Relaxed structures from a DFT study of Se on O's site in TiO2 (P42/mnm)

They can include metastable forms and reference structures, such as a clean host or a free molecule. Learned potentials proposed many of the starting structures, and made any amorphous part.

A periodic cell (O51SeTi26, charge +1, atomic moments summing to 0.7 μB), relaxed in HSE06:
78
Lattice="9.1927 0 -2.9531 0 4.5963 -8.8593 4.5963 9.1927 0" pbc="T T T"
Ti 6.925 6.83 -10.366
O 8.195 5.383 -10.322
O 10.14 8.347 -10.32
O 8.271 10.074 -10.343
Ti 11.39 11.353 -10.257
O 10.04 12.881 -10.331
Ti 4.669 4.616 -8.88
Ti 9.263 4.728 -8.859
O 5.977 6.013 -8.863
O 10.624 6.02 -8.854
Se 1.175 6.073 -8.888
O 7.787 7.763 -8.892
O 3.271 7.851 -8.864
Ti 9.206 9.074 -8.874
Ti 4.706 9.275 -8.88
O 6.007 10.617 -8.878
O 12.327 12.33 -8.881
O 7.775 12.432 -8.875
O 10.548 10.571 -8.804
Ti 4.4 13.334 -8.834
O 5.491 3.729 -7.394
O 8.275 5.485 -7.408
O 3.719 5.566 -7.389
Ti 6.887 6.892 -7.382
O 5.479 8.307 -7.376
O 10.055 8.28 -7.377
O 3.677 10.075 -7.381
O 8.273 10.084 -7.399
O 12.916 10.118 -7.354
Ti 7.004 11.511 -7.399
Ti 11.526 11.546 -7.41
O 5.433 12.822 -7.381
Ti 11.493 6.889 -7.328
Ti 2.624 7.082 -7.269
O 3.194 3.224 -5.959
O 7.785 3.168 -5.892
Ti 9.139 4.524 -5.903
Ti 4.591 4.555 -5.875
O 6.001 6.019 -5.92
O 10.545 5.976 -5.939
O 7.773 7.788 -5.925
Ti 4.66 9.275 -5.892
Ti 9.188 9.253 -5.918
O 6.008 10.606 -5.943
O 10.554 10.602 -5.915
O 3.222 7.891 -5.745
O 0.852 3.685 -4.461
O 5.52 3.734 -4.452
O 10.136 3.758 -4.472
O 3.729 5.529 -4.458
Ti 11.392 6.773 -4.478
Ti 6.874 6.931 -4.492
O 12.788 9.984 -4.458
Ti 6.885 2.187 -4.434
Ti 2.203 2.274 -4.431
O 8.263 5.467 -4.437
O 5.504 8.317 -4.423
O 10.044 8.277 -4.442
O 8.279 10.079 -4.445
O 3.232 3.275 -3.158
O 1.427 1.429 -2.979
O 5.966 1.399 -2.966
O 7.828 3.116 -2.96
Ti 9.161 4.598 -2.988
Ti 4.702 4.679 -2.978
O 6.012 6.025 -2.962
O 10.514 5.95 -2.953
O 7.782 7.805 -2.954
Ti 9.184 9.152 -3.005
O 12.178 7.669 -2.949
O 3.156 7.751 -2.918
Ti 4.591 9.224 -2.938
Ti 2.637 2.517 -1.614
O 3.718 0.969 -1.489
O 5.482 3.706 -1.507
O 3.675 5.473 -1.489
Ti 6.986 6.887 -1.501
O 5.431 8.23 -1.473

A periodic cell (O51SeTi26), relaxed in HSE06:
78
Lattice="9.1927 0 -2.9531 0 4.5963 -8.8593 4.5963 9.1927 0" pbc="T T T"
Ti 6.879 6.821 -10.357
O 8.285 10.043 -10.362
O 8.157 5.4 -10.305
Ti 11.403 11.326 -10.294
O 10.065 12.868 -10.338
O 10.217 8.456 -10.204
Ti 4.703 4.541 -8.871
Ti 9.248 4.741 -8.872
O 5.95 6.019 -8.851
O 10.624 6.022 -8.868
Se 0.977 6.343 -8.885
O 3.286 7.817 -8.857
O 7.773 7.779 -8.894
Ti 9.167 9.139 -8.86
Ti 4.683 9.269 -8.876
O 6.003 10.612 -8.88
O 12.358 12.337 -8.888
O 7.798 12.397 -8.874
Ti 4.455 13.4 -8.87
O 10.542 10.628 -8.792
O 5.513 3.728 -7.381
O 3.723 5.509 -7.393
O 8.27 5.512 -7.436
Ti 6.882 6.922 -7.385
O 5.492 8.318 -7.377
O 10.059 8.309 -7.374
O 3.68 10.075 -7.383
O 8.255 10.099 -7.373
O 12.917 10.111 -7.361
Ti 6.965 11.538 -7.387
Ti 11.577 11.548 -7.429
O 5.454 12.862 -7.4
Ti 2.625 6.965 -7.286
Ti 11.48 6.955 -7.329
O 10.527 6.039 -5.962
O 3.189 3.221 -5.947
O 7.786 3.178 -5.883
Ti 4.597 4.554 -5.852
Ti 9.101 4.599 -5.887
O 6.001 6.013 -5.921
O 7.779 7.775 -5.917
Ti 4.668 9.24 -5.87
Ti 9.175 9.273 -5.914
O 5.996 10.617 -5.938
O 10.541 10.613 -5.921
O 3.233 7.874 -5.786
O 10.209 3.866 -4.597
Ti 6.873 2.173 -4.453
O 0.846 3.702 -4.474
O 3.718 5.522 -4.457
Ti 6.937 6.842 -4.476
Ti 11.374 6.762 -4.451
O 12.758 9.986 -4.484
Ti 2.158 2.326 -4.418
O 5.495 3.722 -4.446
O 8.268 5.447 -4.418
O 5.509 8.315 -4.425
O 10.054 8.278 -4.447
O 8.276 10.068 -4.433
O 3.225 3.253 -3.124
O 1.428 1.423 -2.968
O 5.949 1.395 -2.965
O 7.731 3.18 -2.955
Ti 9.31 4.302 -2.972
Ti 4.66 4.671 -2.975
O 10.533 5.923 -2.961
O 6.002 6.014 -2.957
O 12.218 7.694 -2.957
O 7.791 7.78 -2.957
Ti 9.178 9.137 -3.023
O 3.18 7.753 -2.932
Ti 4.618 9.184 -2.942
Ti 2.652 2.399 -1.582
O 3.725 0.91 -1.486
O 5.449 3.703 -1.498
O 3.668 5.48 -1.49
Ti 7.035 6.806 -1.504
O 5.454 8.258 -1.477

A periodic cell (O51SeTi26, charge +6), relaxed in DD-RSH-CAM:
78
Lattice="9.1927 0 -2.9531 0 4.5963 -8.8593 4.5963 9.1927 0" pbc="T T T"
O 8.303 5.585 -10.476
O 10.127 8.215 -10.393
O 8.37 10.037 -10.377
O 10.051 12.933 -10.354
Ti 6.662 6.935 -10.264
Ti 11.349 11.585 -10.284
Ti 9.338 4.551 -8.878
O 6.001 6.016 -8.862
O 3.167 7.759 -8.869
O 7.781 7.781 -8.913
Ti 9.256 9.055 -8.906
O 6.083 10.61 -8.882
O 10.643 10.564 -8.872
Ti 4.785 11.97 -8.905
O 7.858 12.387 -8.894
O 12.38 12.421 -8.902
Ti 4.578 4.613 -8.845
Ti 4.589 9.035 -8.809
O 3.843 10.246 -7.483
O 5.493 3.734 -7.39
O 3.703 5.524 -7.405
O 8.347 5.483 -7.437
Ti 7.028 6.868 -7.391
O 5.489 8.309 -7.376
O 10.079 8.254 -7.406
O 8.358 10.058 -7.427
O 12.976 10.138 -7.366
Ti 7.188 11.483 -7.368
Ti 11.566 11.493 -7.45
O 5.518 12.77 -7.423
Ti 11.469 6.86 -7.307
Ti 2.505 7.041 -7.191
O 1.46 6.002 -5.975
O 10.589 10.595 -5.956
O 3.241 3.227 -5.895
O 7.755 3.208 -5.922
Ti 9.099 4.524 -5.925
Ti 4.655 4.648 -5.946
O 6.041 6.028 -5.938
O 10.62 5.989 -5.905
O 7.813 7.797 -5.927
O 3.241 7.892 -5.862
Ti 9.192 9.165 -5.935
Ti 4.677 9.358 -5.947
O 6.085 10.607 -5.941
Ti 6.619 2.346 -4.552
Ti 2.303 2.272 -4.492
O 0.898 3.697 -4.492
O 8.331 5.466 -4.458
Ti 6.896 6.912 -4.493
Ti 11.373 6.991 -4.479
O 8.306 10.119 -4.467
O 8.285 0.994 -4.365
O 10.108 3.651 -4.437
O 5.511 3.796 -4.418
O 3.745 5.58 -4.437
O 5.53 8.341 -4.426
O 10.073 8.343 -4.437
O 5.952 1.48 -2.977
Se 9.043 1.617 -2.997
O 7.999 3.002 -2.992
O 3.231 3.318 -3.022
Ti 9.341 4.728 -3.026
O 6.096 6.017 -2.978
O 10.615 6.004 -2.976
O 7.86 7.799 -3.008
O 12.233 7.833 -2.958
O 3.175 7.854 -2.961
Ti 4.676 9.14 -3.009
Ti 9.154 9.289 -2.965
O 1.46 1.446 -2.928
Ti 4.62 4.868 -2.943
Ti 2.477 2.471 -1.693
Ti 7.172 6.867 -1.578
O 3.677 0.943 -1.468
O 5.458 3.744 -1.516
O 5.531 8.183 -1.494
O 3.86 5.729 -1.38

A periodic cell (O51SeTi26, charge +5, atomic moments summing to 0.8 μB), relaxed in DD-RSH-CAM:
78
Lattice="9.1927 0 -2.9531 0 4.5963 -8.8593 4.5963 9.1927 0" pbc="T T T"
O 8.323 5.451 -10.397
O 10.103 8.245 -10.388
Ti 7.11 6.842 -10.338
O 8.262 10.05 -10.292
O 10.136 12.843 -10.33
Ti 11.45 11.416 -10.205
O 5.805 6.122 -8.974
Ti 9.307 4.553 -8.883
O 10.626 6.021 -8.913
O 7.8 7.746 -8.856
O 12.378 12.329 -8.858
Ti 4.674 4.45 -8.812
O 3.386 7.759 -8.814
Ti 9.211 9.143 -8.829
Ti 4.604 9.422 -8.781
O 10.564 10.553 -8.809
O 5.982 10.677 -8.843
O 7.832 12.339 -8.832
O 8.228 5.457 -7.468
O 0.918 3.716 -7.423
O 3.671 5.476 -7.408
Ti 6.785 6.984 -7.401
O 10.058 8.266 -7.362
O 5.537 8.388 -7.35
O 8.278 10.058 -7.385
Ti 6.938 11.508 -7.379
O 5.516 3.709 -7.34
Ti 11.342 6.854 -7.335
O 3.692 10.076 -7.317
O 12.864 10.055 -7.347
Ti 11.525 11.452 -7.329
Ti 2.489 7.068 -7.209
Ti 8.97 4.64 -6.023
O 3.201 3.208 -5.879
O 7.74 3.166 -5.866
Ti 4.586 4.682 -5.936
O 10.519 5.936 -5.906
O 5.973 6.034 -5.929
O 7.758 7.779 -5.919
Ti 9.128 9.239 -5.893
O 10.547 10.594 -5.883
O 3.224 7.816 -5.828
Ti 4.744 9.282 -5.82
O 6.041 10.639 -5.843
O 9.972 3.637 -4.472
Ti 6.91 6.911 -4.47
Ti 2.404 2.38 -4.433
Ti 6.705 2.356 -4.401
O 0.9 3.739 -4.434
O 5.494 3.776 -4.426
O 3.668 5.517 -4.445
O 8.252 5.476 -4.441
Ti 11.323 6.726 -4.406
O 5.487 8.318 -4.38
O 10.076 8.265 -4.434
O 12.802 10.009 -4.379
O 8.265 10.061 -4.395
O 1.208 1.478 -2.954
O 7.765 3.159 -2.967
Ti 4.607 4.827 -3.004
O 7.817 7.737 -2.959
Ti 13.531 8.917 -2.977
Ti 4.375 9.04 -2.952
Ti 9.231 9.032 -2.98
O 3.368 3.162 -2.932
Ti 9.066 4.665 -2.869
O 10.514 5.933 -2.944
O 5.993 6.061 -2.922
O 12.32 7.643 -2.943
O 3.117 7.71 -2.929
O 5.799 1.513 -2.818
O 3.67 0.671 -1.455
O 5.48 3.771 -1.462
O 3.66 5.505 -1.457
Ti 6.883 6.989 -1.476
Se 1.341 2.072 -1.393
Ti 4.183 2.414 -1.446
O 5.494 8.348 -1.441

A periodic cell (O51SeTi26, charge +4), relaxed in DD-RSH-CAM:
78
Lattice="9.1927 0 -2.9531 0 4.5963 -8.8593 4.5963 9.1927 0" pbc="T T T"
O 8.303 5.463 -10.386
O 10.097 8.236 -10.367
Ti 7.042 6.844 -10.332
O 8.266 10.046 -10.296
O 10.142 12.837 -10.329
Ti 11.472 11.413 -10.21
Ti 9.289 4.575 -8.88
O 10.619 6.013 -8.877
O 5.848 6.077 -8.935
O 7.783 7.747 -8.864
O 12.376 12.341 -8.854
Ti 4.694 4.459 -8.816
Ti 9.195 9.149 -8.849
Ti 4.624 9.395 -8.776
O 10.57 10.545 -8.816
O 5.989 10.669 -8.845
O 7.837 12.335 -8.832
O 3.389 7.79 -8.717
O 0.919 3.731 -7.419
O 3.662 5.465 -7.402
O 8.248 5.453 -7.427
Ti 6.804 6.951 -7.393
O 10.051 8.267 -7.36
O 8.276 10.055 -7.383
Ti 6.93 11.536 -7.379
O 5.514 3.7 -7.34
Ti 11.348 6.871 -7.302
O 5.558 8.381 -7.342
O 3.713 10.086 -7.313
O 12.869 10.059 -7.347
Ti 11.519 11.444 -7.335
Ti 2.473 7.053 -7.189
Ti 9.008 4.593 -5.988
O 3.195 3.201 -5.878
O 7.74 3.152 -5.869
Ti 4.572 4.668 -5.933
O 10.536 5.931 -5.893
O 5.969 6.03 -5.924
O 7.767 7.771 -5.907
Ti 9.115 9.24 -5.899
O 6.026 10.631 -5.864
O 10.534 10.598 -5.89
O 3.222 7.816 -5.818
Ti 4.744 9.258 -5.824
Ti 6.91 6.904 -4.465
Ti 2.363 2.349 -4.432
Ti 6.709 2.344 -4.395
O 9.963 3.634 -4.423
O 0.884 3.717 -4.436
O 5.506 3.781 -4.437
O 3.683 5.532 -4.45
O 8.257 5.469 -4.433
Ti 11.349 6.734 -4.392
O 5.495 8.317 -4.376
O 10.081 8.26 -4.433
O 8.251 10.043 -4.392
O 12.756 9.982 -4.393
O 3.359 3.216 -3.041
Ti 4.611 4.814 -3.011
O 7.822 7.731 -2.958
Ti 9.243 9.031 -2.986
Ti 13.537 8.976 -2.988
O 1.211 1.468 -2.915
O 5.796 1.49 -2.85
O 7.726 3.167 -2.949
Ti 9.085 4.636 -2.888
O 10.523 5.939 -2.933
O 6.001 6.049 -2.917
O 3.129 7.714 -2.92
O 12.339 7.662 -2.937
Ti 4.398 9.078 -2.935
O 3.682 0.658 -1.452
Ti 3.972 2.434 -1.467
O 5.404 3.721 -1.462
O 3.661 5.492 -1.451
Ti 6.888 6.985 -1.474
O 5.485 8.332 -1.437
Se 1.478 2.072 -1.332

A periodic cell (O51SeTi26, charge +3, atomic moments summing to 0.8 μB), relaxed in DD-RSH-CAM:
78
Lattice="9.1927 0 -2.9531 0 4.5963 -8.8593 4.5963 9.1927 0" pbc="T T T"
O 10.126 8.228 -10.351
O 10.199 12.944 -10.369
O 8.338 10.035 -10.31
Ti 11.474 11.351 -10.277
O 8.193 5.547 -10.189
Ti 6.858 7.112 -10.243
Se 1.038 4.979 -9.104
Ti 9.264 4.574 -8.891
Ti 4.737 4.669 -8.896
O 10.645 6.03 -8.89
O 3.173 7.712 -8.856
O 6.013 10.606 -8.874
O 7.828 12.369 -8.875
O 12.386 12.351 -8.886
O 5.976 6.083 -8.834
O 7.812 7.818 -8.818
Ti 9.227 9.132 -8.806
Ti 4.637 9.256 -8.843
O 10.608 10.553 -8.836
O 5.525 3.745 -7.416
O 3.707 5.498 -7.398
O 8.314 5.498 -7.353
O 5.506 8.315 -7.385
O 3.699 10.047 -7.383
O 8.332 10.05 -7.386
O 12.913 10.11 -7.385
Ti 6.961 11.541 -7.4
Ti 11.512 11.525 -7.417
Ti 6.946 6.859 -7.306
Ti 11.446 6.873 -7.33
O 10.12 8.289 -7.336
O 1.012 3.629 -7.176
Ti 2.497 7.042 -7.216
Ti 4.528 4.571 -5.963
O 3.285 3.158 -5.91
O 7.774 3.229 -5.936
Ti 9.147 4.592 -5.927
O 6.019 6.013 -5.905
O 10.583 5.97 -5.904
O 7.8 7.792 -5.865
Ti 4.756 9.22 -5.915
Ti 9.23 9.292 -5.887
O 6.057 10.568 -5.899
O 10.525 10.697 -5.922
O 3.243 7.828 -5.829
O 12.693 10.107 -4.615
Ti 6.805 2.489 -4.5
O 3.694 5.509 -4.454
Ti 6.932 6.861 -4.457
Ti 2.237 2.288 -4.428
O 0.904 3.702 -4.425
O 10.12 3.656 -4.413
O 5.495 3.779 -4.413
O 8.293 5.445 -4.427
Ti 11.392 6.795 -4.421
O 5.503 8.308 -4.427
O 10.205 8.342 -4.4
O 8.329 10.074 -4.399
O 1.445 1.466 -2.961
O 3.254 3.228 -3.019
O 7.803 3.181 -2.951
Ti 9.243 4.489 -2.969
Ti 4.6 4.776 -2.978
O 7.869 7.725 -2.967
Ti 9.087 9.118 -2.957
Ti 4.497 9.158 -3.048
O 6.15 1.358 -2.937
O 5.994 6.048 -2.912
O 10.552 5.967 -2.943
O 12.387 7.637 -2.948
O 3.24 7.721 -2.935
Ti 12.308 9.42 -2.944
Ti 2.467 2.444 -1.619
O 5.696 8.446 -1.561
O 3.745 0.899 -1.501
O 5.47 3.743 -1.492
O 3.661 5.457 -1.457
Ti 7.051 6.779 -1.449

A periodic cell (O51SeTi26, charge +2), relaxed in DD-RSH-CAM:
78
Lattice="9.1927 0 -2.9531 0 4.5963 -8.8593 4.5963 9.1927 0" pbc="T T T"
O 10.111 8.203 -10.36
O 8.337 10.053 -10.313
Ti 11.467 11.381 -10.282
O 10.132 12.892 -10.33
O 8.225 5.568 -10.163
Ti 6.849 7.086 -10.242
Ti 4.713 4.635 -8.886
Ti 9.286 4.572 -8.889
O 10.657 6.005 -8.852
O 6.007 10.607 -8.884
O 12.36 12.357 -8.876
O 5.981 6.068 -8.842
O 3.17 7.725 -8.845
O 7.797 7.819 -8.828
Ti 9.208 9.145 -8.802
Ti 4.632 9.265 -8.845
O 10.614 10.544 -8.846
O 7.822 12.378 -8.846
O 5.523 3.741 -7.412
O 3.744 5.518 -7.377
O 5.493 8.302 -7.396
O 8.32 10.035 -7.396
O 3.711 10.067 -7.392
O 12.912 10.1 -7.402
Ti 11.535 11.496 -7.422
Ti 6.899 11.55 -7.378
O 8.306 5.506 -7.347
Ti 6.928 6.85 -7.31
Ti 11.47 6.902 -7.313
O 10.121 8.291 -7.342
Ti 2.485 6.994 -7.212
O 5.538 12.718 -7.107
Ti 4.542 4.554 -5.959
O 3.28 3.17 -5.926
O 7.763 3.233 -5.935
Ti 9.143 4.604 -5.933
O 6.024 6.007 -5.898
O 10.581 5.984 -5.901
O 7.786 7.797 -5.868
Ti 4.757 9.224 -5.919
Ti 9.197 9.274 -5.89
O 6.091 10.516 -5.882
O 10.5 10.703 -5.938
O 3.228 7.825 -5.842
O 12.664 10.112 -4.708
Ti 6.793 2.46 -4.519
Ti 2.265 2.3 -4.408
O 0.9 3.714 -4.395
O 10.117 3.695 -4.419
O 5.496 3.771 -4.402
O 3.705 5.519 -4.448
O 8.28 5.453 -4.412
Ti 11.381 6.83 -4.428
Ti 6.934 6.852 -4.443
O 5.491 8.289 -4.434
O 10.143 8.305 -4.433
O 8.357 10.093 -4.387
Ti 7.927 0.298 -2.977
O 1.418 1.448 -3.037
O 3.242 3.231 -3.04
O 7.817 3.15 -2.962
Ti 4.581 4.772 -2.976
O 7.86 7.743 -2.964
Ti 4.562 9.184 -3.035
O 6.232 1.279 -2.945
Ti 9.227 4.496 -2.946
O 10.564 5.974 -2.942
O 5.984 6.07 -2.895
O 3.253 7.721 -2.918
O 12.367 7.711 -2.949
Ti 9.118 9.129 -2.948
Ti 2.429 2.477 -1.573
O 3.77 0.92 -1.517
O 5.464 3.728 -1.5
O 3.656 5.458 -1.453
O 5.726 8.521 -1.504
Ti 7.036 6.83 -1.435
Se 1.189 0.65 -0.294

A periodic cell (O51SeTi26, charge +1, atomic moments summing to 0.7 μB), relaxed in DD-RSH-CAM:
78
Lattice="9.1927 0 -2.9531 0 4.5963 -8.8593 4.5963 9.1927 0" pbc="T T T"
Ti 13.576 13.35 -11.78
Ti 6.913 6.833 -10.368
O 8.191 5.384 -10.318
O 10.14 8.35 -10.326
O 8.271 10.075 -10.346
Ti 11.391 11.353 -10.26
O 10.033 12.887 -10.34
Ti 4.669 4.615 -8.879
Ti 9.269 4.72 -8.862
O 5.982 6.013 -8.858
Se 1.177 6.073 -8.882
O 3.279 7.838 -8.86
O 7.787 7.761 -8.902
Ti 9.2 9.084 -8.878
Ti 4.699 9.269 -8.879
O 6.012 10.616 -8.874
O 12.327 12.318 -8.884
O 7.782 12.422 -8.881
O 10.64 6.014 -8.848
O 10.547 10.569 -8.804
O 5.493 3.722 -7.394
O 8.29 5.487 -7.405
O 3.731 5.562 -7.393
Ti 6.892 6.896 -7.383
O 5.492 8.312 -7.375
O 10.057 8.273 -7.387
O 3.676 10.059 -7.386
O 8.284 10.081 -7.396
O 12.921 10.118 -7.351
Ti 7.001 11.506 -7.404
Ti 11.524 11.535 -7.405
O 5.434 12.83 -7.384
Ti 11.494 6.89 -7.326
Ti 2.622 7.076 -7.265
O 3.191 3.225 -5.959
O 6.015 10.605 -5.953
O 7.778 3.174 -5.888
Ti 9.138 4.531 -5.907
Ti 4.596 4.558 -5.881
O 6.009 6.017 -5.928
O 10.559 5.967 -5.932
O 7.773 7.789 -5.918
Ti 9.194 9.241 -5.92
Ti 4.664 9.271 -5.889
O 10.569 10.59 -5.916
O 3.239 7.875 -5.749
O 0.85 3.683 -4.467
O 10.127 3.763 -4.467
O 3.729 5.532 -4.459
Ti 11.391 6.778 -4.472
Ti 6.874 6.93 -4.488
O 12.787 9.984 -4.451
O 8.277 10.082 -4.457
Ti 6.885 2.195 -4.435
Ti 2.209 2.276 -4.442
O 5.513 3.738 -4.449
O 8.261 5.471 -4.441
O 5.502 8.322 -4.425
O 10.042 8.278 -4.431
O 3.231 3.275 -3.158
O 1.429 1.439 -2.977
O 5.958 1.407 -2.971
O 7.825 3.114 -2.962
Ti 9.159 4.599 -2.986
Ti 4.692 4.683 -2.984
O 6.006 6.032 -2.96
O 10.507 5.955 -2.958
O 7.762 7.817 -2.954
Ti 9.173 9.16 -3.003
O 12.189 7.651 -2.938
O 3.149 7.758 -2.912
Ti 4.592 9.228 -2.933
Ti 2.628 2.518 -1.618
O 3.723 0.973 -1.483
O 5.473 3.711 -1.513
O 3.677 5.474 -1.482
Ti 6.972 6.888 -1.499
O 5.42 8.234 -1.46

A periodic cell (O51SeTi26), relaxed in DD-RSH-CAM:
78
Lattice="9.1927 0 -2.9531 0 4.5963 -8.8593 4.5963 9.1927 0" pbc="T T T"
Ti 6.875 6.822 -10.355
O 8.289 10.051 -10.365
O 8.156 5.398 -10.296
Ti 11.405 11.338 -10.29
O 10.053 12.872 -10.345
O 10.211 8.46 -10.214
Ti 4.69 4.549 -8.873
Ti 9.25 4.726 -8.872
O 10.638 6.012 -8.86
Se 0.977 6.327 -8.88
O 3.284 7.808 -8.855
O 7.778 7.775 -8.902
Ti 9.171 9.148 -8.864
Ti 4.674 9.257 -8.876
O 6.013 10.604 -8.877
O 12.355 12.33 -8.888
O 7.803 12.386 -8.88
Ti 4.444 13.409 -8.866
O 5.952 6.019 -8.846
O 10.538 10.628 -8.791
O 5.511 3.724 -7.383
O 3.732 5.507 -7.395
O 8.285 5.512 -7.433
Ti 6.888 6.919 -7.387
O 5.501 8.318 -7.376
O 10.061 8.3 -7.382
O 3.679 10.067 -7.392
O 8.274 10.098 -7.372
O 12.923 10.119 -7.361
Ti 6.963 11.525 -7.391
Ti 11.565 11.538 -7.423
O 5.454 12.857 -7.399
Ti 11.48 6.947 -7.332
Ti 2.62 6.965 -7.281
O 10.55 6.025 -5.953
O 3.189 3.217 -5.946
O 7.78 3.184 -5.882
Ti 4.601 4.556 -5.863
Ti 9.113 4.597 -5.893
O 6.007 6.008 -5.931
O 7.776 7.779 -5.912
Ti 4.667 9.239 -5.874
Ti 9.182 9.258 -5.914
O 6.006 10.61 -5.945
O 10.561 10.598 -5.919
O 3.245 7.863 -5.784
O 10.191 3.867 -4.579
Ti 6.877 2.188 -4.452
O 0.849 3.692 -4.476
O 3.721 5.524 -4.457
Ti 6.927 6.851 -4.476
O 12.761 9.986 -4.478
Ti 2.177 2.322 -4.429
O 5.491 3.727 -4.443
O 8.26 5.457 -4.433
Ti 11.383 6.775 -4.448
O 5.5 8.321 -4.429
O 10.051 8.276 -4.437
O 8.277 10.071 -4.445
O 3.224 3.253 -3.119
O 1.434 1.428 -2.966
O 5.952 1.396 -2.974
Ti 9.294 4.345 -2.969
Ti 4.65 4.67 -2.979
O 10.527 5.938 -2.964
O 6 6.016 -2.956
O 7.777 7.788 -2.96
Ti 9.172 9.143 -3.017
O 7.73 3.179 -2.948
O 12.22 7.688 -2.942
O 3.168 7.765 -2.929
Ti 4.611 9.193 -2.939
Ti 2.635 2.396 -1.585
O 3.738 0.918 -1.488
O 5.443 3.706 -1.503
O 3.672 5.486 -1.48
Ti 7.018 6.811 -1.505
O 5.435 8.254 -1.472

A periodic cell (O51SeTi26, charge +2), relaxed in r2SCAN:
78
Lattice="9.1927 0 -2.9531 0 4.5963 -8.8593 4.5963 9.1927 0" pbc="T T T"
O 10.106 8.188 -10.355
O 8.322 10.057 -10.33
Ti 11.469 11.386 -10.281
O 10.155 12.897 -10.338
Ti 6.852 7.084 -10.246
O 8.22 5.579 -10.149
Se 1.184 5.292 -9.123
Ti 4.71 4.629 -8.888
Ti 9.277 4.571 -8.884
O 10.651 5.991 -8.859
O 5.998 10.599 -8.892
O 12.37 12.37 -8.868
O 5.983 6.054 -8.849
O 3.17 7.753 -8.845
O 7.788 7.833 -8.816
Ti 9.203 9.149 -8.815
Ti 4.618 9.252 -8.84
O 10.596 10.547 -8.847
O 7.83 12.399 -8.849
O 5.531 3.733 -7.407
O 3.749 5.532 -7.382
O 8.295 5.504 -7.351
O 5.489 8.284 -7.403
O 10.122 8.288 -7.354
O 3.71 10.075 -7.369
O 8.312 10.051 -7.403
O 12.918 10.103 -7.404
Ti 6.9 11.546 -7.388
Ti 11.533 11.492 -7.418
Ti 6.92 6.85 -7.312
Ti 11.471 6.901 -7.321
Ti 2.48 6.989 -7.221
O 5.511 12.714 -7.149
Ti 4.546 4.561 -5.958
O 3.268 3.181 -5.928
O 7.777 3.228 -5.931
Ti 9.145 4.599 -5.929
O 6.015 6 -5.882
O 10.571 5.98 -5.906
O 7.802 7.802 -5.876
Ti 4.75 9.213 -5.914
Ti 9.196 9.267 -5.896
O 6.093 10.509 -5.894
O 10.502 10.684 -5.944
O 3.24 7.826 -5.833
O 12.671 10.111 -4.704
Ti 6.791 2.45 -4.514
O 3.698 5.518 -4.454
Ti 2.267 2.295 -4.41
O 0.901 3.695 -4.398
O 10.125 3.684 -4.434
O 5.501 3.772 -4.396
O 8.28 5.455 -4.399
Ti 11.387 6.825 -4.427
Ti 6.939 6.858 -4.435
O 5.517 8.281 -4.426
O 10.158 8.304 -4.436
O 8.352 10.104 -4.395
O 3.251 3.242 -3.057
Ti 7.921 0.29 -2.968
O 1.425 1.425 -3.022
O 7.817 3.148 -2.967
Ti 4.578 4.767 -2.972
O 12.402 7.691 -2.951
O 7.874 7.753 -2.96
Ti 4.58 9.174 -3.026
O 6.209 1.28 -2.947
Ti 9.228 4.496 -2.949
O 10.568 5.959 -2.932
O 5.96 6.09 -2.893
O 3.262 7.717 -2.918
Ti 9.132 9.15 -2.95
Ti 2.44 2.48 -1.577
O 3.76 0.935 -1.513
O 5.466 3.721 -1.503
O 3.641 5.451 -1.453
O 5.72 8.531 -1.463
Ti 7.021 6.848 -1.439
